Relaxed structures: La2Y2Sc2O9

In La2Y2Sc2O9, one Y atom in 4 (5-fold site) was replaced by Ti or Sr. All runs used one cell of 30 atoms, in which the atoms and the lattice relaxed.

La2Y2Sc2O9 (Cm), relaxed in r2SCAN (our DFT code):
{"group": "Cm", "cell": {"a": 18.281, "b": 3.886, "c": 6.164, "beta": 98.11}, "sites": [["La", "2a", 0.3953, 0.5, 0.763], ["La", "2a", 0.4415, 0, 0.2689], ["O", "2a", 0.0705, 0.5, 0.3737], ["O", "2a", 0.1222, 0, 0.6693], ["O", "2a", 0.1465, 0.5, 0.0213], ["O", "2a", 0.2264, 0, 0.3395], ["O", "2a", 0.2599, 0.5, 0.6343], ["O", "2a", 0.3239, 0, 0.9534], ["O", "2a", 0.3774, 0.5, 0.3741], ["O", "2a", 0.4691, 0, 0.6779], ["O", "2a", 0.4865, 0.5, 0.0783], ["Sc", "2a", 0.0827, 0.5, 0.7092], ["Sc", "2a", 0.2333, 0, 0.6863], ["Y", "2a", 0.1038, 0, 0.2228], ["Y", "2a", 0.2615, 0.5, 0.2279]]}

La2Y2Sc2O9 (Cm), relaxed in PBEsol (our DFT code):
{"group": "Cm", "cell": {"a": 18.276, "b": 3.836, "c": 5.942, "beta": 95.43}, "sites": [["La", "2a", 0.3916, 0.5, 0.7602], ["La", "2a", 0.4449, 0, 0.2573], ["O", "2a", 0.0697, 0.5, 0.3758], ["O", "2a", 0.1174, 0, 0.6683], ["O", "2a", 0.1527, 0.5, 0.0153], ["O", "2a", 0.2262, 0, 0.3472], ["O", "2a", 0.261, 0.5, 0.6389], ["O", "2a", 0.3215, 0, 0.9613], ["O", "2a", 0.3798, 0.5, 0.3641], ["O", "2a", 0.4633, 0, 0.6726], ["O", "2a", 0.4943, 0.5, 0.0599], ["Sc", "2a", 0.0767, 0.5, 0.7187], ["Sc", "2a", 0.2291, 0, 0.7013], ["Y", "2a", 0.1074, 0, 0.2293], ["Y", "2a", 0.2645, 0.5, 0.2297]]}

La2Y2Sc2O9 (started in Cm), relaxed in r2SCAN+D3(BJ) (our DFT code):
30
Lattice="0.2186 -3.8335 -5.9193 -0.2195 -3.8353 5.9203 -9.186 1.916 0.3955" pbc="T T T"
La -7.007 -1.918 -4.185
Sc -4.027 -3.835 -3.994
O -1.989 -3.834 -3.883
O -4.653 -1.918 -3.59
O -1.202 -5.751 -2.179
O -1.202 -1.917 -2.179
O -4.073 -3.834 -1.889
O -6.907 -1.918 -1.829
Y -1.948 -3.834 -1.266
Y -4.824 -5.751 -1.141
La -8.146 -3.835 -1.149
Y -4.824 -1.916 -1.141
La -8.145 -0.001 -1.149
O -2.831 -5.751 0.044
O -2.831 -1.917 0.044
O -9.124 -1.918 0.083
O -5.885 -3.837 0.463
O -5.884 -0.002 0.462
Sc -1.444 -5.752 1.704
La -7.226 -1.919 1.735
Sc -1.444 -1.918 1.704
Sc -4.246 -3.836 1.926
O -2.208 -3.835 2.036
O -8.561 -3.836 2.305
O -4.872 -1.918 2.33
O -8.56 -0.001 2.305
O -4.292 -3.835 4.031
O -7.126 -1.919 4.091
Y -2.167 -3.835 4.654
O -9.343 -1.919 6.002

La2Y2Sc2O9 (started in Cm), relaxed in HISS (our DFT code):
30
Lattice="0.4929 -3.8892 -6.2272 -0.4923 -3.8884 6.2267 -9.0831 1.9452 0.8428" pbc="T T T"
La -6.842 -1.944 -4.077
O -1.948 -3.889 -3.993
Sc -3.949 -3.888 -3.853
O -4.409 -1.944 -3.476
O -1.093 -5.833 -2.209
O -1.094 -1.945 -2.209
O -3.916 -3.889 -1.734
O -6.635 -1.944 -1.695
Y -1.727 -3.889 -1.198
Y -4.57 -5.834 -1.063
Y -4.57 -1.945 -1.063
La -7.851 -3.888 -0.951
La -7.851 0.001 -0.951
O -2.589 -5.833 0.078
O -2.59 -1.944 0.078
O -8.726 -1.944 0.276
O -6.003 -3.888 0.945
O -6.004 0.001 0.945
Sc -1.697 -5.833 1.972
Sc -1.697 -1.944 1.972
O -2.44 -3.889 2.234
La -7.335 -1.943 2.15
Sc -4.441 -3.888 2.374
O -8.734 -3.888 2.808
O -4.901 -1.944 2.751
O -8.735 0.001 2.808
O -4.409 -3.888 4.492
O -7.127 -1.943 4.532
Y -2.219 -3.889 5.029
O -9.219 -1.944 6.503

Ti substituting for Y (5-fold site) in La2Y2Sc2O9 (Cm), 1 in 4, spin-polarized, relaxed in r2SCAN (our DFT code):
30
Lattice="0.9924 -3.8984 -6.5156 -0.9536 -3.8505 6.4908 -9.2703 1.9869 1.5954" pbc="T T T"
O -1.877 -3.894 -4.181
Sc -3.864 -3.851 -3.738
La -6.815 -1.932 -3.56
O -4.209 -1.902 -3.251
O -0.859 -5.77 -2.259
O -0.821 -2.04 -2.341
O -3.725 -3.927 -1.64
Y -1.476 -3.869 -1.23
O -6.434 -1.88 -1.15
Y -4.264 -1.935 -0.899
La -7.694 -3.796 -0.254
La -7.693 0.001 -0.282
O -2.213 -1.961 0.04
O -2.682 -5.664 0.06
O -8.634 -1.887 0.871
O -6.705 0.028 1.938
O -6.752 -3.825 1.997
Sc -2.007 -5.811 2.105
Sc -1.986 -1.924 2.135
O -2.769 -3.867 2.595
Sc -4.866 -3.799 2.725
La -7.783 -1.886 3.008
O -5.287 -1.894 3.379
O -9.271 -3.785 3.632
O -9.217 -0.005 3.786
Y -2.418 -3.941 5.008
O -4.698 -3.728 4.962
Ti -5.142 -1.885 5.326
O -6.939 -1.895 5.629
O -9.618 -1.896 7.246

Ti substituting for Y (5-fold site) in La2Y2Sc2O9 (Cm), 1 in 4, spin-polarized, relaxed in PBEsol (our DFT code):
30
Lattice="0.9639 -3.8584 -6.4533 -0.9369 -3.8381 6.4434 -9.2023 1.9568 1.5557" pbc="T T T"
O -1.872 -3.864 -4.15
Sc -3.847 -3.821 -3.709
La -6.781 -1.922 -3.541
O -4.232 -1.895 -3.209
O -0.835 -2.009 -2.31
O -0.843 -5.73 -2.233
O -3.699 -3.898 -1.636
Y -1.474 -3.842 -1.208
O -6.408 -1.879 -1.139
Y -4.255 -1.927 -0.912
La -7.64 -3.79 -0.264
La -7.658 -0.004 -0.305
O -2.636 -5.649 0.051
O -2.233 -1.966 0.055
O -8.575 -1.888 0.845
O -6.642 0.01 1.883
O -6.701 -3.815 1.964
Sc -1.98 -5.776 2.089
Sc -1.948 -1.918 2.123
O -2.758 -3.846 2.57
Sc -4.834 -3.806 2.718
La -7.711 -1.888 2.965
O -5.235 -1.894 3.32
O -9.187 -3.782 3.6
O -9.128 -0.016 3.723
O -4.672 -3.725 4.919
Y -2.406 -3.899 4.989
Ti -5.117 -1.875 5.283
O -6.932 -1.912 5.525
O -9.546 -1.906 7.185

Ti substituting for Y (5-fold site) in La2Y2Sc2O9 (Cm), 1 in 4, spin-polarized, relaxed in SOGGA (VASP):
30
Lattice="0.9641 -3.859 -6.4231 -0.9458 -3.84 6.4127 -9.2033 1.947 1.5545" pbc="T T T"
O -1.832 -3.852 -3.973
Sc -3.866 -3.851 -3.705
La -6.773 -1.926 -3.516
O -4.223 -1.912 -3.207
O -0.785 -1.963 -2.301
O -0.848 -5.759 -2.217
O -3.73 -3.915 -1.592
Y -1.475 -3.82 -1.341
O -6.41 -1.899 -1.126
Y -4.257 -1.921 -0.898
La -7.665 -3.802 -0.266
La -7.639 -0.009 -0.287
O -2.218 -1.926 0.021
O -2.669 -5.708 0.058
O -8.599 -1.896 0.824
O -6.7 -3.818 1.938
O -6.684 0.001 1.904
Sc -1.973 -5.768 2.078
Sc -1.963 -1.925 2.101
O -2.767 -3.85 2.536
Sc -4.837 -3.808 2.708
La -7.739 -1.9 2.943
O -5.28 -1.904 3.326
O -9.177 -3.795 3.579
O -9.138 -0.028 3.708
O -4.682 -3.741 4.867
Y -2.409 -3.907 4.993
Ti -5.127 -1.901 5.263
O -6.925 -1.909 5.555
O -9.544 -1.912 7.162

Ti substituting for Y (5-fold site) in La2Y2Sc2O9 (Cm), 1 in 4, spin-polarized, relaxed in r2SCAN+D3(BJ) (our DFT code):
30
Lattice="0.9762 -3.889 -6.4806 -0.939 -3.844 6.4575 -9.2389 1.9808 1.5694" pbc="T T T"
O -1.871 -3.888 -4.165
Sc -3.854 -3.842 -3.731
La -6.798 -1.93 -3.556
O -4.194 -1.899 -3.247
O -0.827 -2.034 -2.328
O -0.864 -5.758 -2.244
O -3.724 -3.919 -1.634
Y -1.478 -3.861 -1.221
O -6.42 -1.879 -1.154
Y -4.258 -1.931 -0.894
La -7.672 -3.793 -0.268
La -7.674 0.002 -0.3
O -2.21 -1.952 0.038
O -2.676 -5.658 0.057
O -8.61 -1.884 0.854
O -6.671 0.025 1.904
O -6.723 -3.82 1.97
Sc -1.996 -5.8 2.092
Sc -1.973 -1.92 2.122
O -2.749 -3.858 2.573
Sc -4.84 -3.793 2.693
La -7.75 -1.884 2.98
O -5.258 -1.892 3.348
O -9.232 -3.783 3.593
O -9.176 -0.006 3.745
O -4.687 -3.723 4.935
Y -2.41 -3.932 4.991
Ti -5.123 -1.882 5.293
O -6.921 -1.888 5.59
O -9.582 -1.896 7.197

Ti substituting for Y (5-fold site) in La2Y2Sc2O9 (Cm), 1 in 4, spin-polarized, relaxed in HSE06 (our DFT code) (doubtful: the reference from which the result counts may be unsound):
30
Lattice="1.0075 -3.8899 -6.5227 -0.9656 -3.837 6.4953 -9.2558 1.9856 1.6191" pbc="T T T"
O -1.875 -3.882 -4.194
Sc -3.854 -3.842 -3.728
La -6.79 -1.923 -3.548
O -4.204 -1.895 -3.242
O -0.852 -5.749 -2.264
O -0.805 -2.043 -2.344
O -3.705 -3.916 -1.638
Y -1.465 -3.854 -1.222
O -6.413 -1.87 -1.139
Y -4.247 -1.926 -0.895
La -7.674 -0.001 -0.257
La -7.681 -3.776 -0.236
O -2.201 -1.961 0.039
O -2.682 -5.634 0.068
O -8.612 -1.88 0.889
O -6.749 -3.81 2.017
O -6.709 0.033 1.965
Sc -2.007 -5.796 2.112
Sc -1.992 -1.915 2.138
O -2.773 -3.859 2.607
Sc -4.868 -3.781 2.739
La -7.778 -1.878 3.025
O -5.301 -1.886 3.401
O -9.261 -3.764 3.661
O -9.211 -0.004 3.819
Y -2.412 -3.933 4.997
O -4.681 -3.711 4.971
Ti -5.134 -1.877 5.338
O -6.91 -1.89 5.661
O -9.607 -1.882 7.263

Ti substituting for Y (5-fold site) in La2Y2Sc2O9 (Cm), 1 in 4, spin-polarized, relaxed in HISS (our DFT code):
30
Lattice="1.0061 -3.8874 -6.51 -0.9601 -3.8296 6.4802 -9.2454 1.9883 1.613" pbc="T T T"
O -1.88 -3.881 -4.202
Sc -3.849 -3.832 -3.722
La -6.786 -1.921 -3.543
O -4.189 -1.889 -3.24
O -0.856 -5.74 -2.261
O -0.814 -2.048 -2.343
O -3.698 -3.913 -1.634
Y -1.464 -3.855 -1.203
O -6.399 -1.863 -1.14
Y -4.239 -1.921 -0.893
La -7.666 0.003 -0.265
La -7.665 -3.768 -0.237
O -2.191 -1.948 0.038
O -2.677 -5.621 0.063
O -8.599 -1.874 0.884
O -6.74 -3.802 2.016
O -6.694 0.038 1.957
Sc -2.009 -5.79 2.106
Sc -1.989 -1.91 2.137
O -2.765 -3.85 2.6
Sc -4.858 -3.769 2.72
La -7.767 -1.871 3.02
O -5.286 -1.879 3.393
O -9.25 -3.757 3.65
O -9.198 0.001 3.811
Y -2.409 -3.932 4.991
O -4.673 -3.696 4.96
Ti -5.123 -1.87 5.318
O -6.894 -1.879 5.639
O -9.593 -1.875 7.239
